Relaxed structures: Na3ScF6

In Na3ScF6, one Sc atom in 4 was replaced by Ti or Cd. All runs used one cell of 40 atoms, in which the atoms and the lattice relaxed.

Na3ScF6 (P21/c), relaxed in r2SCAN:
{"group": "P2_1/c", "cell": {"a": 5.535, "b": 5.793, "c": 9.669, "beta": 123.74}, "sites": [["F", "4e", 0.1475, 0.6797, 0.9451], ["F", "4e", 0.2477, 0.2141, 0.9196], ["F", "4e", 0.3969, 0.568, 0.7681], ["Na", "2a", 0, 0, 0], ["Na", "4e", 0.2207, 0.5598, 0.2401], ["Sc", "2d", 0.5, 0, 0.5]]}

Na3ScF6 (P21/c), relaxed in r2SCAN+D3(BJ)-ATM:
{"group": "P2_1/c", "cell": {"a": 5.507, "b": 5.777, "c": 9.615, "beta": 123.71}, "sites": [["F", "4e", 0.1454, 0.6799, 0.9435], ["F", "4e", 0.2486, 0.2129, 0.9204], ["F", "4e", 0.3974, 0.5669, 0.7672], ["Na", "2a", 0, 0, 0], ["Na", "4e", 0.2208, 0.5618, 0.2413], ["Sc", "2d", 0.5, 0, 0.5]]}

Ti substituting for Sc in Na3ScF6 (P21/c), 1 in 4, spin-polarized, relaxed in r2SCAN:
40
Lattice="-5.5402 5.7799 -0.0138 -5.5236 -5.7638 -0.0273 0.131 0.0093 8.0279" pbc="T T T"
Ti -2.762 -2.882 -0.014
Na -5.532 0.008 -0.021
Na 0 0 0
Sc -2.77 2.89 -0.007
F -6.668 -3.949 0.438
F -6.636 1.907 0.38
F -1.823 -1.287 0.606
F -7.324 -1.223 0.614
F -3.405 -3.266 1.843
F -3.471 2.508 1.848
Na -5.558 -2.545 1.864
Na -5.625 3.244 1.934
Na -8.142 0.378 2.032
F -10.311 -0.358 2.107
F -4.797 -0.377 2.127
Na -2.636 0.351 2.072
F -6.409 -4.095 3.347
F -6.426 1.671 3.354
F -1.575 -1.04 3.529
F -7.142 -0.999 3.562
Na -2.696 -2.877 4
Sc -5.466 0.013 3.993
Sc 0.065 0.005 4.014
Na -2.705 2.895 4.007
F -3.791 1.024 4.425
F -9.358 1.065 4.458
F -4.506 -1.646 4.633
F -4.524 4.12 4.64
Na -8.297 -0.326 5.914
F -6.136 0.402 5.86
F -0.622 0.383 5.88
Na -2.791 -0.353 5.955
Na -5.308 -3.219 6.053
F -7.462 -2.483 6.138
Na -5.375 2.57 6.123
F -7.528 3.291 6.144
F -3.609 1.249 7.373
F -9.11 1.313 7.381
F -4.265 3.974 7.548
F -4.297 -1.882 7.607

Ti substituting for Sc in Na3ScF6 (P21/c), 1 in 4, spin-polarized, relaxed in PBEsol:
40
Lattice="-5.5809 5.7967 -0.0006 -5.5658 -5.7823 -0.0171 0.1148 0.0114 8.0848" pbc="T T T"
Ti -2.783 -2.891 -0.009
Na -5.573 0.007 -0.009
Na 0 0 0
Sc -2.79 2.898 0
F -6.725 -3.955 0.434
F -6.697 1.917 0.376
F -1.846 -1.304 0.619
F -7.388 -1.237 0.63
F -3.417 -3.283 1.846
Na -5.588 -2.576 1.882
F -3.48 2.51 1.854
Na -5.654 3.227 1.954
Na -2.677 0.329 2.103
Na -8.225 0.354 2.071
F -10.415 -0.367 2.16
F -4.857 -0.383 2.168
F -6.459 -4.118 3.383
F -6.475 1.666 3.392
F -7.193 -0.998 3.621
F -1.588 -1.035 3.583
Na -2.726 -2.885 4.034
Sc -5.516 0.013 4.034
Sc 0.057 0.006 4.042
Na -2.733 2.904 4.042
F -3.839 1.023 4.446
F -9.443 1.061 4.485
F -4.557 -1.641 4.675
F -4.573 4.144 4.684
F -6.175 0.409 5.899
F -0.617 0.393 5.907
Na -8.355 -0.303 5.964
Na -2.807 -0.328 5.996
Na -5.378 -3.201 6.114
F -7.552 -2.485 6.213
Na -5.444 2.602 6.185
F -7.615 3.309 6.222
F -9.186 1.33 7.448
F -3.644 1.263 7.437
F -4.307 3.981 7.633
F -4.335 -1.892 7.691

Ti substituting for Sc in Na3ScF6 (P21/c), 1 in 4, spin-polarized, relaxed in r2SCAN+D3(BJ)-ATM:
40
Lattice="-5.5125 5.7632 -0.0173 -5.4951 -5.7463 -0.0314 0.136 0.0098 7.9846" pbc="T T T"
Ti -2.748 -2.873 -0.016
Na -5.504 0.008 -0.024
Na 0 0 0
Sc -2.756 2.882 -0.009
F -6.629 -3.937 0.44
F -6.598 1.901 0.385
F -1.813 -1.276 0.597
F -7.287 -1.213 0.602
F -3.395 -3.249 1.838
F -3.458 2.505 1.844
Na -5.537 -2.523 1.859
Na -5.599 3.246 1.924
Na -8.093 0.39 2.007
F -10.249 -0.352 2.081
F -4.761 -0.368 2.104
Na -2.614 0.36 2.051
F -6.372 -4.075 3.327
F -6.392 1.673 3.335
F -7.105 -0.998 3.522
F -1.569 -1.036 3.5
Na -2.68 -2.868 3.977
Sc -5.436 0.013 3.968
Sc 0.068 0.005 3.992
Na -2.688 2.886 3.984
F -3.767 1.025 4.413
F -9.303 1.063 4.436
F -4.48 -1.647 4.6
F -4.499 4.102 4.609
F -6.11 0.395 5.832
Na -2.778 -0.364 5.929
Na -8.258 -0.333 5.885
F -0.622 0.379 5.855
Na -5.273 -3.219 6.012
F -7.413 -2.478 6.092
Na -5.335 2.55 6.077
F -7.477 3.276 6.098
F -3.584 1.239 7.334
F -9.059 1.303 7.339
F -4.243 3.964 7.496
F -4.273 -1.874 7.551

Cd substituting for Sc in Na3ScF6 (P21/c), 1 in 4, spin-polarized, relaxed in r2SCAN:
40
Lattice="-5.574 5.7975 -0.0033 -5.5841 -5.8071 -0.0011 0.1047 -0.0014 8.06" pbc="T T T"
Cd -8.371 2.821 0.026
F -6.825 -4.092 0.542
F -7.358 -1.374 0.621
F -6.671 1.716 0.63
F -1.789 -1.254 0.775
Na -5.658 -2.591 1.825
Na -8.293 0.26 1.842
F -3.497 2.518 1.865
Na -5.634 3.273 1.906
F -3.552 -3.39 2.003
F -4.881 -0.379 2.139
Na -2.684 0.368 2.109
F -10.453 -0.369 2.194
F -6.44 -4.013 3.482
F -6.368 1.848 3.537
F -7.266 -0.868 3.608
F -1.639 -0.917 3.687
Na -2.726 -2.858 4.025
Na -8.323 -2.826 3.974
Sc -5.528 0.078 3.996
Sc -5.517 -5.725 4.057
F -3.85 1.105 4.427
F -9.511 1.176 4.629
F -4.539 -1.558 4.664
F -4.499 4.251 4.701
Na -2.776 -0.315 5.849
Na -5.466 -3.188 5.91
Na -8.33 -0.343 5.866
F -6.178 0.399 5.894
F -0.638 0.431 5.928
Na -5.386 2.588 5.98
F -7.533 3.339 6.148
F -7.63 -2.539 6.177
F -3.638 1.144 7.396
F -4.544 -2.062 7.647
F -9.104 0.919 7.591
F -4.421 3.817 7.675
Na -5.461 -0.066 8.006
Sc -2.712 2.819 8.038
Na -5.501 5.747 8.034

Cd substituting for Sc in Na3ScF6 (P21/c), 1 in 4, spin-polarized, relaxed in PBEsol:
40
Lattice="-5.6131 5.8164 0.006 -5.6249 -5.8277 0.0029 0.0958 0.0023 8.1171" pbc="T T T"
Cd -8.432 2.83 0.044
F -6.885 -4.105 0.528
F -7.417 -1.392 0.634
F -6.738 1.712 0.649
F -1.801 -1.274 0.792
Na -5.698 -2.617 1.835
Na -8.362 0.242 1.871
F -3.508 2.522 1.865
Na -5.663 3.257 1.924
F -3.576 -3.41 2.005
Na -2.712 0.354 2.133
F -10.543 -0.378 2.238
F -4.93 -0.379 2.182
F -6.495 -4.046 3.498
F -6.41 1.846 3.582
F -7.306 -0.864 3.655
F -1.645 -0.918 3.732
Na -8.386 -2.835 4.009
Sc -5.57 0.079 4.036
Sc -5.565 -5.744 4.087
Na -2.75 -2.868 4.051
F -3.892 1.106 4.451
F -9.599 1.18 4.648
F -4.583 -1.552 4.705
F -4.538 4.281 4.739
Na -8.387 -0.318 5.912
Na -2.795 -0.293 5.893
F -6.214 0.406 5.931
Na -5.512 -3.186 5.977
F -0.637 0.438 5.951
Na -5.44 2.617 6.027
F -7.704 -2.542 6.243
F -7.609 3.354 6.225
F -3.665 1.165 7.453
F -9.189 0.946 7.638
F -4.576 -2.061 7.722
F -4.446 3.832 7.744
Na -5.505 -0.055 8.072
Sc -2.74 2.833 8.096
Na -5.553 5.77 8.095

Cd substituting for Sc in Na3ScF6 (P21/c), 1 in 4, spin-polarized, relaxed in r2SCAN+D3(BJ)-ATM:
40
Lattice="-5.5461 5.7792 -0.0048 -5.5583 -5.791 -0.0053 0.1083 0.0005 8.0201" pbc="T T T"
Cd -8.33 2.811 0.02
F -6.791 -4.083 0.546
F -7.318 -1.368 0.615
F -6.63 1.715 0.623
F -1.784 -1.241 0.765
Na -5.635 -2.574 1.818
Na -8.249 0.267 1.831
F -3.489 2.513 1.861
Na -5.615 3.275 1.9
F -3.543 -3.38 1.996
F -4.848 -0.377 2.118
Na -2.667 0.374 2.095
F -10.398 -0.367 2.171
F -6.406 -3.994 3.467
F -6.338 1.844 3.513
F -7.232 -0.869 3.578
F -1.631 -0.915 3.661
Na -8.285 -2.818 3.948
Sc -5.487 -5.708 4.033
Na -2.711 -2.848 4.003
Sc -5.499 0.076 3.971
F -3.825 1.101 4.41
F -4.513 -1.56 4.634
F -9.452 1.167 4.605
F -4.474 4.231 4.676
Na -8.291 -0.354 5.838
Na -2.763 -0.323 5.827
Na -5.435 -3.187 5.872
F -6.152 0.395 5.866
F -0.636 0.431 5.905
Na -5.353 2.57 5.949
F -7.588 -2.533 6.137
F -7.483 3.33 6.107
F -3.62 1.139 7.358
F -4.522 -2.055 7.597
F -9.052 0.909 7.552
F -4.399 3.811 7.63
Na -5.43 -0.066 7.963
Sc -2.696 2.813 7.999
Na -5.467 5.731 7.994
